Relaxed structures from a DFT study of P on In's site in InSb (F-43m)

They can include metastable forms and reference structures, such as a clean host or a free molecule. Learned potentials proposed many of the starting structures, and made any amorphous part.

A periodic cell (In26PSb27, charge +2), relaxed in r2SCAN+rVV10:
54
Lattice="9.7811 0 -9.7811 0 9.7811 -9.7811 9.7811 9.7811 0" pbc="T T T"
Sb 11.279 11.31 -18.034
Sb 18.012 18.037 -18.025
Sb 14.68 14.668 -17.934
Sb 14.673 11.415 -14.67
Sb 11.42 14.668 -14.677
Sb 17.924 14.67 -14.669
Sb 14.674 17.928 -14.676
Sb 11.403 8.153 -14.645
Sb 8.14 11.407 -14.632
In 6.525 6.521 -13.035
In 9.78 9.776 -13.017
In 13.041 13.038 -13.04
Sb 11.409 4.93 -11.399
Sb 8.141 8.154 -11.411
Sb 14.654 8.161 -11.411
Sb 4.919 11.409 -11.389
Sb 11.409 11.417 -11.421
Sb 8.17 14.65 -11.408
Sb 14.666 14.67 -11.412
Sb 18.055 11.313 -11.31
Sb 11.339 18.035 -11.318
In 9.779 6.556 -9.778
In 6.551 9.785 -9.764
In 13.011 9.778 -9.795
In 9.785 13.014 -9.779
P 9.782 19.543 -9.783
In 6.544 3.245 -9.723
In 3.266 6.515 -9.718
Sb 8.147 4.931 -8.158
Sb 4.908 8.165 -8.15
Sb 14.638 11.408 -8.172
Sb 11.397 14.651 -8.152
Sb 11.42 8.151 -8.148
Sb 8.156 11.418 -8.139
In 6.514 0.067 -6.523
In 3.277 3.273 -6.522
In 9.688 3.26 -6.516
In 0.043 6.527 -6.521
In 6.504 6.52 -6.509
In 13.043 6.516 -6.527
In 3.24 9.728 -6.525
In 9.784 9.775 -6.541
In 6.524 13.037 -6.52
Sb 4.888 4.891 -4.889
Sb 8.16 8.151 -4.915
Sb 11.417 11.405 -4.926
In 3.275 0.064 -3.262
In 0.089 3.259 -3.26
In 6.505 3.277 -3.251
In 3.273 6.519 -3.265
In 9.744 6.529 -3.253
In 6.541 9.725 -3.253
In 3.233 3.244 -0.054
In 6.523 6.516 -0.06

A periodic cell (In26PSb27), relaxed in r2SCAN+rVV10 with forces of up to 0.11 eV/Å left:
54
Lattice="9.7811 0 -9.7811 0 9.7811 -9.7811 9.7811 9.7811 0" pbc="T T T"
In 16.31 16.325 -19.48
Sb 11.223 11.272 -18.129
Sb 14.619 14.608 -17.955
Sb 17.89 18.048 -17.856
In 16.275 13.034 -16.285
In 13.023 16.261 -16.32
In 19.498 16.315 -16.292
Sb 11.388 8.146 -14.676
Sb 14.657 11.357 -14.683
Sb 11.391 14.61 -14.721
Sb 14.672 17.859 -14.675
Sb 8.126 11.425 -14.638
Sb 17.932 14.621 -14.633
In 13.058 13.036 -13.064
In 6.545 6.5 -13.019
In 13.068 6.561 -13.046
In 9.788 9.794 -13.036
In 16.365 9.794 -12.975
In 9.87 16.33 -13.03
Sb 11.417 4.932 -11.424
Sb 8.153 8.166 -11.409
Sb 14.695 8.158 -11.38
Sb 4.932 11.424 -11.443
Sb 11.417 11.43 -11.412
Sb 14.713 14.623 -11.409
Sb 8.188 14.751 -11.377
Sb 11.498 18.044 -11.441
Sb 18.089 11.35 -11.242
In 9.781 6.536 -9.779
In 6.529 9.794 -9.773
In 13.037 9.787 -9.782
In 9.782 13.053 -9.779
In 13.056 16.31 -9.836
P 9.744 19.419 -9.816
In 6.545 3.233 -9.721
Sb 4.891 8.147 -8.172
Sb 11.383 14.739 -8.175
Sb 8.139 4.933 -8.137
Sb 11.414 8.157 -8.147
Sb 8.15 11.431 -8.143
Sb 14.632 11.428 -8.125
In 9.722 3.2 -6.578
In 3.191 9.755 -6.591
In 3.229 3.33 -6.543
In 6.516 6.562 -6.488
In 9.78 9.789 -6.523
In 6.444 0.028 -6.448
Sb 4.892 4.906 -4.887
Sb 8.183 8.161 -4.862
Sb 11.434 11.423 -4.92
In 3.336 0.021 -3.334
In 0.05 3.227 -3.23
In 6.561 3.34 -3.226
In 3.208 3.2 -0.072

A periodic cell (In26PSb27, charge -2), relaxed in r2SCAN+rVV10 with forces of up to 0.20 eV/Å left:
54
Lattice="9.7811 0 -9.7811 0 9.7811 -9.7811 9.7811 9.7811 0" pbc="T T T"
In 16.254 16.316 -19.485
In 12.881 12.835 -19.381
Sb 10.896 10.997 -18.453
Sb 14.581 14.612 -17.967
Sb 17.781 17.987 -17.85
In 12.81 9.914 -16.549
In 9.961 12.849 -16.472
In 16.255 13.075 -16.287
In 13.076 16.286 -16.276
In 19.479 16.348 -16.273
In 6.498 9.864 -16.171
Sb 14.576 11.365 -14.774
Sb 11.386 14.619 -14.758
Sb 11.405 8.197 -14.703
Sb 8.198 11.516 -14.64
Sb 17.967 14.589 -14.604
Sb 14.728 17.897 -14.63
In 3.395 9.833 -13.053
In 16.267 9.841 -13.071
In 13.062 13.072 -13.091
In 9.883 16.33 -13.075
In 6.576 6.482 -12.997
In 13.02 6.57 -13.034
In 9.781 9.805 -13.039
In 6.582 13.152 -12.982
Sb 11.491 18.005 -11.511
Sb 11.485 4.872 -11.352
Sb 8.19 8.151 -11.382
Sb 14.676 8.179 -11.402
Sb 4.927 11.507 -11.372
Sb 11.425 11.454 -11.412
Sb 14.743 14.596 -11.387
Sb 8.206 14.807 -11.365
Sb 18.015 11.229 -11.299
In 3.299 6.563 -9.864
In 9.808 6.489 -9.755
In 6.534 9.805 -9.788
In 13.045 9.809 -9.768
In 9.793 13.086 -9.769
In 6.616 3.208 -9.707
Sb 4.873 8.196 -8.161
Sb 11.4 14.779 -8.165
Sb 8.203 4.882 -8.072
Sb 11.432 8.157 -8.128
Sb 14.654 11.442 -8.099
Sb 8.155 11.451 -8.137
In 3.239 3.358 -6.525
In 6.53 6.58 -6.525
In 9.797 9.812 -6.511
Sb 4.905 4.945 -4.874
Sb 8.169 8.183 -4.869
Sb 11.466 11.428 -4.887
In 0.066 3.192 -3.148
P 9.264 9.046 -0.466

A periodic cell (In26PSb27, charge -2, net moment 2 μB), relaxed in r2SCAN+rVV10 with forces of up to 0.17 eV/Å left:
54
Lattice="9.7811 0 -9.7811 0 9.7811 -9.7811 9.7811 9.7811 0" pbc="T T T"
In 12.884 12.93 -19.49
In 16.233 16.287 -19.485
Sb 11.056 11.134 -18.286
Sb 14.587 14.581 -17.934
Sb 17.863 17.981 -17.911
In 9.86 12.94 -16.458
In 12.931 9.98 -16.419
In 9.752 6.568 -16.288
In 13.044 16.284 -16.299
In 16.279 13.062 -16.25
Sb 11.429 8.222 -14.705
Sb 8.158 11.487 -14.679
Sb 11.409 14.594 -14.744
Sb 14.692 17.915 -14.66
Sb 14.718 11.352 -14.626
Sb 17.974 14.641 -14.623
In 9.771 9.814 -13.063
In 13.095 13.063 -13.067
In 9.868 16.304 -13.09
In 6.547 6.501 -13.018
In 13.049 6.612 -13.027
In 9.77 3.167 -12.931
In 16.499 9.944 -12.844
Sb 11.442 4.909 -11.422
Sb 8.162 8.174 -11.404
Sb 14.715 8.21 -11.393
Sb 11.414 11.45 -11.426
Sb 4.888 11.483 -11.406
Sb 14.718 14.648 -11.373
Sb 8.164 14.764 -11.398
Sb 11.422 18.006 -11.445
Sb 18.359 11.158 -10.976
In 6.629 3.177 -9.797
In 9.776 6.496 -9.783
In 3.272 6.57 -9.809
In 6.508 9.814 -9.792
In 13.03 9.799 -9.782
In 9.764 13.075 -9.8
Sb 11.408 8.148 -8.156
Sb 14.633 11.474 -8.152
Sb 11.382 14.743 -8.179
Sb 8.137 4.912 -8.115
Sb 4.865 8.22 -8.135
Sb 8.141 11.448 -8.147
In 6.463 0.078 -6.473
In 3.247 3.364 -6.531
In 6.536 6.616 -6.504
In 9.786 9.8 -6.529
Sb 4.897 4.963 -4.882
Sb 11.421 11.465 -4.921
Sb 8.175 8.212 -4.84
In 3.314 0.061 -3.31
In 6.545 3.341 -3.237
P 9.023 8.498 -0.735

A periodic cell (In26PSb27, charge -4), relaxed in r2SCAN+rVV10 with forces of up to 0.10 eV/Å left:
54
Lattice="9.7811 0 -9.7811 0 9.7811 -9.7811 9.7811 9.7811 0" pbc="T T T"
In 12.814 12.799 -19.543
Sb 19.151 19.347 -19.154
In 16.653 16.632 -18.927
Sb 14.592 14.572 -18.036
Sb 11.148 11.338 -17.734
In 16.904 19.088 -16.938
In 18.959 16.71 -16.721
In 13.075 16.198 -16.283
In 16.177 13.078 -16.219
In 12.874 9.686 -16.131
In 9.565 12.988 -16.093
Sb 14.939 17.936 -14.995
Sb 11.165 7.948 -14.703
Sb 7.845 11.274 -14.7
Sb 11.37 14.589 -14.663
Sb 17.958 14.67 -14.691
Sb 14.625 11.328 -14.568
In 3.586 9.78 -13.331
In 9.683 9.785 -13.105
In 16.238 16.251 -13.097
In 12.966 12.975 -12.957
In 9.764 16.231 -13.022
In 12.988 6.648 -12.943
In 19.484 12.97 -12.933
In 6.575 13.113 -12.92
In 16.219 9.705 -12.817
Sb 11.865 17.696 -11.832
Sb 11.359 4.867 -11.354
Sb 8.083 8.111 -11.395
Sb 4.886 11.401 -11.386
Sb 14.623 14.652 -11.374
Sb 11.336 11.317 -11.348
Sb 17.812 11.429 -11.168
Sb 8.085 14.824 -11.242
Sb 14.721 7.991 -11.14
In 9.791 13.102 -9.764
In 3.269 6.496 -9.683
In 9.71 6.496 -9.711
In 6.524 9.793 -9.72
In 13.089 9.804 -9.672
In 16.082 13.017 -9.619
Sb 8.049 4.883 -8.059
Sb 11.387 8.116 -8.085
Sb 4.851 8.197 -8.053
Sb 8.124 11.468 -8.081
Sb 11.269 14.821 -8.053
Sb 14.69 11.323 -7.875
In 9.749 9.78 -6.471
In 12.923 13.096 -6.513
In 6.443 6.519 -6.389
Sb 4.797 4.892 -4.768
Sb 8.111 8.172 -4.786
Sb 11.383 11.399 -4.818
P 1.195 0.34 -1.524

A periodic cell (In26PSb27, charge -3, net moment 1 μB), relaxed in r2SCAN+rVV10 with forces of up to 0.16 eV/Å left:
54
Lattice="9.7811 0 -9.7811 0 9.7811 -9.7811 9.7811 9.7811 0" pbc="T T T"
In 16.222 16.294 -19.482
Sb 11.067 11.106 -18.268
Sb 14.573 14.547 -17.957
Sb 17.813 17.964 -17.832
In 12.956 9.971 -16.397
In 13.041 16.266 -16.324
In 9.713 6.573 -16.24
In 16.284 13.076 -16.24
Sb 11.434 8.218 -14.688
Sb 8.14 11.483 -14.704
Sb 11.398 14.602 -14.745
Sb 14.705 17.932 -14.73
Sb 14.74 11.351 -14.601
Sb 17.989 14.616 -14.583
In 6.541 6.521 -13.05
In 9.765 9.83 -13.069
In 13.106 13.087 -13.069
In 9.89 16.343 -13.06
In 13.04 6.585 -13.016
In 16.516 9.922 -12.816
In 19.423 12.843 -12.814
Sb 4.868 11.453 -11.456
Sb 11.4 4.881 -11.445
Sb 8.16 8.182 -11.41
Sb 14.691 8.203 -11.388
Sb 11.409 11.47 -11.432
Sb 14.744 14.663 -11.38
Sb 8.153 14.784 -11.408
Sb 11.464 18.056 -11.429
Sb 18.427 10.888 -10.874
P 9.122 17.944 -10.356
In 16.517 12.895 -9.957
In 3.298 6.596 -9.854
In 12.868 3.121 -9.751
In 9.781 6.497 -9.783
In 6.498 9.829 -9.8
In 13.032 9.822 -9.773
In 9.751 13.095 -9.804
Sb 8.117 4.892 -8.16
Sb 11.403 8.164 -8.155
Sb 14.614 11.589 -8.225
Sb 11.336 14.836 -8.222
Sb 4.882 8.214 -8.129
Sb 8.139 11.453 -8.148
In 9.847 3.168 -6.694
In 3.19 3.436 -6.579
In 6.387 0.159 -6.54
In 6.557 6.598 -6.512
In 9.797 9.823 -6.506
Sb 4.892 4.96 -4.894
Sb 11.389 11.545 -4.92
Sb 8.18 8.204 -4.845
In 13.07 9.831 -3.406
In 6.548 3.339 -3.236

A periodic cell (In26PSb27, charge -1, net moment 1 μB), relaxed in r2SCAN+rVV10:
54
Lattice="9.7811 0 -9.7811 0 9.7811 -9.7811 9.7811 9.7811 0" pbc="T T T"
In 12.948 12.926 -19.479
In 16.286 16.346 -19.473
Sb 11.093 11.142 -18.256
Sb 14.628 14.624 -17.945
Sb 17.836 18.02 -17.829
In 12.907 9.848 -16.437
In 9.867 12.928 -16.4
In 9.723 6.563 -16.272
In 16.28 13.056 -16.277
In 13.056 16.276 -16.287
In 6.485 9.84 -16.177
Sb 11.409 8.182 -14.674
Sb 14.621 11.374 -14.721
Sb 11.397 14.626 -14.713
Sb 8.172 11.486 -14.626
Sb 17.961 14.617 -14.621
Sb 14.707 17.886 -14.642
In 3.39 9.83 -13.07
In 13.069 13.059 -13.064
In 6.567 6.496 -13.001
In 13.039 6.564 -13.025
In 9.791 9.811 -13.024
In 16.3 9.82 -13.036
In 6.581 13.155 -12.985
In 9.886 16.358 -13.04
Sb 11.527 18.028 -11.478
Sb 11.454 4.897 -11.372
Sb 8.178 8.161 -11.386
Sb 14.681 8.175 -11.388
Sb 4.941 11.488 -11.39
Sb 11.428 11.45 -11.398
Sb 14.729 14.62 -11.387
Sb 8.205 14.799 -11.36
Sb 18.006 11.308 -11.313
In 9.807 6.523 -9.754
In 3.304 6.561 -9.835
In 6.54 9.809 -9.773
In 13.057 9.818 -9.755
In 9.799 13.092 -9.761
In 6.586 3.232 -9.719
Sb 11.409 14.769 -8.156
Sb 8.187 4.902 -8.102
Sb 4.895 8.184 -8.145
Sb 11.435 8.164 -8.124
Sb 8.165 11.447 -8.134
Sb 14.666 11.445 -8.094
In 3.25 3.352 -6.518
In 6.543 6.571 -6.51
In 9.805 9.818 -6.5
Sb 4.911 4.944 -4.87
Sb 8.181 8.179 -4.863
Sb 11.463 11.439 -4.883
In 0.048 3.222 -3.183
P 9.427 9.287 -0.329

A periodic cell (In26PSb27, charge +1, net moment 1 μB), relaxed in r2SCAN+rVV10 with forces of up to 0.11 eV/Å left:
54
Lattice="9.7811 0 -9.7811 0 9.7811 -9.7811 9.7811 9.7811 0" pbc="T T T"
Sb 11.279 11.321 -18.058
Sb 14.665 14.66 -17.929
Sb 17.965 18.037 -17.944
In 9.789 6.534 -16.297
In 16.306 13.043 -16.291
Sb 11.405 8.154 -14.656
Sb 14.678 11.402 -14.665
Sb 11.422 14.658 -14.681
Sb 14.677 17.921 -14.667
Sb 8.145 11.419 -14.638
Sb 17.937 14.661 -14.65
In 6.532 6.52 -13.031
In 9.786 9.785 -13.025
In 13.054 13.041 -13.035
In 9.798 16.319 -13.024
Sb 11.412 4.93 -11.403
Sb 8.146 8.164 -11.409
Sb 14.674 8.155 -11.4
Sb 4.916 11.419 -11.407
Sb 11.415 11.421 -11.412
Sb 8.171 14.687 -11.398
Sb 14.692 14.662 -11.403
Sb 11.407 18.038 -11.369
Sb 18.064 11.34 -11.278
In 3.267 6.533 -9.766
In 9.777 6.551 -9.776
In 6.535 9.789 -9.767
In 13.031 9.78 -9.788
In 9.785 13.035 -9.778
In 6.537 16.317 -9.779
P 9.78 19.516 -9.779
In 6.543 3.246 -9.721
Sb 14.643 11.414 -8.15
Sb 11.398 14.686 -8.161
Sb 8.149 4.929 -8.144
Sb 4.901 8.16 -8.149
Sb 11.417 8.157 -8.146
Sb 8.153 11.423 -8.143
In 6.499 0.047 -6.494
In 3.256 3.288 -6.529
In 9.726 3.251 -6.53
In 6.512 6.532 -6.5
In 13.044 6.521 -6.522
In 3.231 9.756 -6.54
In 9.782 9.783 -6.529
Sb 4.889 4.893 -4.888
Sb 8.171 8.152 -4.89
Sb 11.418 11.416 -4.915
In 3.289 0.046 -3.281
In 3.276 6.529 -3.262
In 0.062 3.248 -3.237
In 6.526 3.291 -3.245
In 6.566 9.755 -3.223
In 3.239 3.247 -0.044

A periodic cell (In63PSb64), relaxed in r2SCAN+rVV10:
128
Lattice="-13.0415 0 13.0415 0 13.0415 13.0415 -13.0415 13.0415 0" pbc="T T T"
In -3.236 3.216 0.058
In -0.063 3.192 3.212
In -9.803 6.56 3.241
In -9.852 12.99 3.188
In -3.333 0.003 3.329
In -6.545 3.289 3.27
In -3.268 6.54 3.277
Sb -4.895 4.903 4.898
Sb -8.153 8.161 4.888
Sb -11.442 11.396 4.888
Sb -14.707 14.667 4.92
In -6.52 -0.001 6.519
In -9.777 3.287 6.503
In -3.261 3.292 6.544
In -6.516 6.546 6.526
In -9.783 9.79 6.518
In -13.054 13.034 6.525
In -6.527 13.039 6.514
In -9.795 16.273 6.497
In -13.029 19.526 6.495
Sb -8.144 4.902 8.147
Sb -11.416 8.151 8.143
Sb -14.682 11.4 8.149
Sb -17.93 14.677 8.146
Sb -4.88 8.164 8.162
Sb -8.147 11.409 8.159
Sb -11.419 14.662 8.153
Sb -14.668 17.956 8.172
In -12.991 3.21 9.811
In -6.491 3.292 9.774
In -9.767 6.54 9.772
In -13.045 9.776 9.779
In -6.503 9.795 9.796
In -16.304 13.04 9.777
In -9.786 13.035 9.782
In -3.199 13.017 9.845
In -13.044 16.3 9.78
In -6.512 16.276 9.785
In -9.77 19.533 9.764
In -16.271 19.609 9.809
Sb -11.407 4.912 11.401
Sb -14.677 8.146 11.406
Sb -8.138 8.155 11.416
Sb -17.932 11.4 11.399
Sb -11.415 11.403 11.412
Sb -4.876 11.408 11.447
Sb -21.157 14.666 11.37
Sb -14.672 14.668 11.409
Sb -8.156 14.662 11.418
Sb -11.414 17.931 11.411
Sb -17.909 17.957 11.412
Sb -14.644 21.245 11.437
In -9.825 3.191 12.969
In -13.044 6.528 13.041
In -16.303 9.776 13.039
In -9.782 9.775 13.041
In -19.555 13.034 13.028
In -13.043 13.036 13.04
In -16.302 16.301 13.037
In -9.784 16.3 13.042
In -6.503 19.532 13.033
In -13.04 19.568 13.041
P -13.053 26.002 13.033
In -6.528 13.034 13.052
In -19.587 19.526 13.052
In -16.289 22.839 13.104
Sb -24.594 14.566 14.524
Sb -21.19 11.395 14.642
Sb -21.249 17.859 14.647
Sb -14.681 4.912 14.679
Sb -11.409 8.145 14.674
Sb -17.94 8.151 14.669
Sb -14.67 11.402 14.669
Sb -8.153 11.4 14.679
Sb -17.928 14.662 14.663
Sb -11.412 14.666 14.671
Sb -4.923 14.67 14.704
Sb -14.671 17.931 14.668
Sb -8.171 17.95 14.671
Sb -17.948 21.166 14.678
Sb -11.431 21.237 14.653
Sb -14.713 24.554 14.711
In -19.562 9.79 16.302
In -13.04 9.775 16.302
In -16.299 13.035 16.298
In -9.78 13.039 16.303
In -19.586 16.272 16.285
In -13.042 16.3 16.299
In -22.839 19.515 16.281
In -16.32 19.532 16.311
In -19.582 22.791 16.307
In -13.1 22.837 16.292
Sb -14.666 8.156 17.946
Sb -17.921 11.409 17.937
Sb -11.403 11.4 17.931
Sb -21.242 14.632 17.881
Sb -14.665 14.662 17.929
Sb -8.153 14.675 17.935
Sb -24.473 17.861 17.874
Sb -17.947 17.886 17.932
Sb -11.413 17.948 17.914
Sb -21.208 21.139 17.914
Sb -14.686 21.165 17.942
Sb -17.967 24.413 17.957
In -22.815 22.79 19.541
In -16.285 9.796 19.584
In -13.03 13.035 19.557
In -16.3 16.275 19.572
In -19.568 19.528 19.556
In -13.052 19.532 19.58
In -16.314 22.796 19.574
Sb -14.633 11.409 21.211
Sb -17.899 14.637 21.227
Sb -11.38 14.667 21.169
Sb -21.19 17.887 21.178
Sb -14.662 17.872 21.231
Sb -17.927 21.143 21.195
Sb -24.444 21.166 21.176
Sb -21.162 24.41 21.154
In -16.293 19.525 22.832
In -26.015 22.841 22.838
In -19.548 22.795 22.811
In -22.75 26.079 22.751
Sb -21.179 21.164 24.44
Sb -24.406 24.552 24.419
Sb -17.894 17.873 24.463
Sb -14.549 14.594 24.587
In -22.828 22.833 26.029

A periodic cell (In63PSb64, charge +2), relaxed in r2SCAN+rVV10:
128
Lattice="-13.0415 0 13.0415 0 13.0415 13.0415 -13.0415 13.0415 0" pbc="T T T"
In -3.239 3.242 0.061
In -9.792 9.791 0.063
In -3.252 0.068 3.246
In -12.985 9.796 3.248
In -9.802 12.983 3.247
In -6.533 3.276 3.27
In -0.08 3.251 3.251
In -9.767 6.511 3.273
In -3.279 6.537 3.276
In -6.513 9.771 3.276
Sb -4.896 4.895 4.892
Sb -8.152 8.152 4.895
Sb -11.413 11.412 4.923
Sb -14.68 14.674 4.929
In -9.761 3.276 6.505
In -3.283 3.277 6.539
In -13.041 6.524 6.518
In -6.524 6.523 6.521
In -0.003 6.525 6.524
In -16.303 9.786 6.524
In -9.771 9.769 6.535
In -3.275 9.768 6.51
In -6.523 13.039 6.52
In -9.792 16.301 6.524
In -13.045 13.041 6.551
Sb -4.896 8.151 8.15
Sb -8.15 4.897 8.151
Sb -11.419 8.154 8.154
Sb -14.68 11.411 8.159
Sb -8.155 11.419 8.153
Sb -17.94 14.669 8.154
Sb -11.412 14.677 8.159
Sb -14.67 17.935 8.154
In -9.79 0.066 9.791
In -12.967 3.25 9.792
In -6.513 3.278 9.772
In -16.296 6.521 9.784
In -9.768 6.538 9.769
In -3.277 6.512 9.77
In -19.559 9.784 9.784
In -13.041 9.788 9.784
In -6.533 9.771 9.768
In -0.056 9.797 9.795
In -16.303 13.049 9.785
In -9.789 13.039 9.784
In -3.242 12.983 9.794
In -13.05 16.3 9.786
In -6.524 16.298 9.785
In -9.784 19.556 9.785
Sb -11.412 4.929 11.415
Sb -14.679 8.163 11.408
Sb -8.152 8.155 11.418
Sb -17.927 11.409 11.409
Sb -11.415 11.414 11.413
Sb -4.918 11.414 11.408
Sb -21.163 14.675 11.416
Sb -14.673 14.671 11.415
Sb -8.16 14.676 11.406
Sb -17.933 17.935 11.421
Sb -11.409 17.925 11.408
Sb -14.67 21.164 11.409
In -9.807 3.241 12.981
In -19.557 6.519 13.04
In -6.53 6.518 13.045
In -13.044 6.557 13.042
In -16.301 9.787 13.048
In -9.786 9.786 13.037
In -3.249 9.792 12.979
In -19.534 13.04 13.044
In -13.043 13.042 13.042
In -6.552 13.04 13.037
P -0.001 13.038 13.041
In -16.301 16.3 13.039
In -9.785 16.299 13.045
In -13.041 19.534 13.042
Sb -24.571 14.569 14.571
Sb -14.574 24.557 14.57
Sb -14.677 4.93 14.669
Sb -17.935 8.156 14.668
Sb -11.408 8.162 14.676
Sb -21.166 11.414 14.676
Sb -14.671 11.415 14.671
Sb -8.158 11.409 14.675
Sb -17.926 14.676 14.677
Sb -11.412 14.67 14.669
Sb -4.924 14.675 14.665
Sb -21.225 17.902 14.675
Sb -14.674 17.925 14.675
Sb -8.152 17.934 14.664
Sb -17.906 21.218 14.674
Sb -11.412 21.164 14.675
In -9.79 6.52 16.298
In -13.046 9.787 16.3
In -6.524 9.783 16.297
In -16.298 13.039 16.3
In -9.783 13.047 16.298
In -19.563 16.298 16.297
In -13.035 16.299 16.298
In -16.301 19.556 16.297
Sb -14.667 8.155 17.932
Sb -17.93 11.418 17.932
Sb -11.405 11.409 17.925
Sb -21.223 14.678 17.907
Sb -14.673 14.676 17.925
Sb -8.147 14.668 17.93
Sb -24.458 17.908 17.909
Sb -17.935 17.933 17.933
Sb -11.416 17.933 17.931
Sb -21.191 21.189 17.931
Sb -14.681 21.222 17.903
Sb -17.905 24.452 17.901
In -13.04 13.04 19.532
In -9.781 9.784 19.558
In -16.295 16.3 19.559
In -19.563 19.561 19.561
In -19.561 26.077 19.56
Sb -14.671 11.412 21.161
Sb -17.906 14.677 21.216
Sb -11.407 14.673 21.156
Sb -21.192 17.933 21.189
Sb -14.67 17.909 21.216
Sb -24.445 21.222 21.222
Sb -17.934 21.189 21.191
Sb -21.217 24.452 21.219
Sb -17.904 17.904 24.45
Sb -21.219 21.219 24.449
Sb -14.558 14.569 24.554
Sb -24.549 24.558 24.555

A periodic cell (In63PSb64), relaxed in r2SCAN+rVV10:
128
Lattice="-13.0415 0 13.0415 0 13.0415 13.0415 -13.0415 13.0415 0" pbc="T T T"
P -0.002 0.003 0.005
In -3.244 3.231 0.015
In -0.018 3.229 3.24
In -9.814 13.01 3.227
In -6.53 3.268 3.267
In -9.786 6.538 3.256
In -3.265 6.528 3.264
Sb -4.895 4.898 4.894
Sb -8.153 8.163 4.888
Sb -11.429 11.406 4.894
Sb -14.686 14.665 4.894
In -9.778 3.271 6.515
In -3.265 3.269 6.525
In -6.522 6.536 6.521
In -9.789 9.783 6.523
In -13.057 13.039 6.527
In -6.523 13.029 6.519
In -9.782 16.272 6.51
In -13.03 19.545 6.515
Sb -8.146 4.897 8.148
Sb -11.419 8.143 8.145
Sb -14.682 11.397 8.147
Sb -17.937 14.666 8.141
Sb -4.887 8.158 8.154
Sb -8.155 11.406 8.157
Sb -11.419 14.662 8.153
Sb -14.674 17.934 8.155
In -13.027 3.232 9.799
In -6.513 3.266 9.774
In -9.777 6.529 9.777
In -3.254 6.535 9.787
In -13.048 9.773 9.778
In -6.52 9.783 9.79
In -16.31 13.035 9.773
In -9.789 13.036 9.787
In -3.228 13.013 9.815
In -13.048 16.298 9.782
In -6.514 16.271 9.778
In -9.776 19.54 9.77
Sb -11.408 4.891 11.408
Sb -14.678 8.137 11.404
Sb -8.146 8.146 11.42
Sb -17.935 11.396 11.399
Sb -11.416 11.4 11.412
Sb -4.894 11.409 11.43
Sb -21.184 14.663 11.396
Sb -14.676 14.662 11.406
Sb -8.16 14.665 11.418
Sb -17.926 17.934 11.407
Sb -11.416 17.928 11.41
Sb -14.667 21.204 11.415
In -9.8 3.228 13.021
In -13.044 6.517 13.039
In -16.303 9.774 13.035
In -9.784 9.775 13.045
In -19.553 13.038 13.027
In -13.045 13.035 13.039
In -16.298 16.301 13.036
In -9.789 16.302 13.046
In -6.519 19.544 13.03
In -13.039 19.568 13.039
In -6.531 13.042 13.055
In -19.567 19.544 13.05
In -16.287 22.837 13.055
Sb -24.511 14.613 14.612
Sb -14.628 24.509 14.632
Sb -14.675 4.891 14.673
Sb -17.937 8.144 14.662
Sb -11.409 8.137 14.673
Sb -21.187 11.406 14.653
Sb -14.67 11.399 14.667
Sb -8.151 11.398 14.68
Sb -17.926 14.664 14.662
Sb -11.412 14.662 14.672
Sb -4.899 14.667 14.685
Sb -21.204 17.894 14.663
Sb -14.668 17.931 14.664
Sb -8.159 17.935 14.674
Sb -17.923 21.183 14.671
Sb -11.414 21.203 14.667
In -19.559 9.783 16.295
In -13.037 9.774 16.3
In -16.296 13.036 16.294
In -9.779 13.036 16.306
In -19.572 16.273 16.3
In -13.039 16.304 16.296
In -22.829 19.527 16.294
In -16.311 19.54 16.306
In -19.568 22.794 16.303
In -13.055 22.834 16.289
In -16.308 26.071 16.304
Sb -14.663 8.145 17.936
Sb -17.924 11.407 17.927
Sb -11.403 11.397 17.933
Sb -21.212 14.636 17.91
Sb -14.665 14.666 17.923
Sb -8.15 14.667 17.938
Sb -24.459 17.895 17.919
Sb -17.934 17.897 17.931
Sb -11.409 17.936 17.924
Sb -21.196 21.156 17.926
Sb -14.675 21.181 17.919
Sb -17.932 24.425 17.929
In -16.294 9.782 19.564
In -13.028 13.043 19.553
In -16.306 16.271 19.569
In -19.564 19.53 19.559
In -13.054 19.545 19.565
In -22.819 22.794 19.556
In -16.306 22.794 19.564
In -19.564 26.065 19.56
Sb -14.653 11.409 21.188
Sb -17.915 14.635 21.21
Sb -11.398 14.667 21.186
Sb -21.192 17.897 21.188
Sb -14.668 17.894 21.199
Sb -24.453 21.186 21.201
Sb -17.931 21.157 21.192
Sb -21.194 24.426 21.192
In -16.299 19.527 22.825
In -26.07 22.838 22.839
In -19.561 22.793 22.818
In -22.82 26.071 22.818
Sb -21.205 21.181 24.449
Sb -14.613 14.617 24.513
Sb -17.925 17.895 24.456
Sb -24.495 24.512 24.499
In -22.835 22.836 26.069
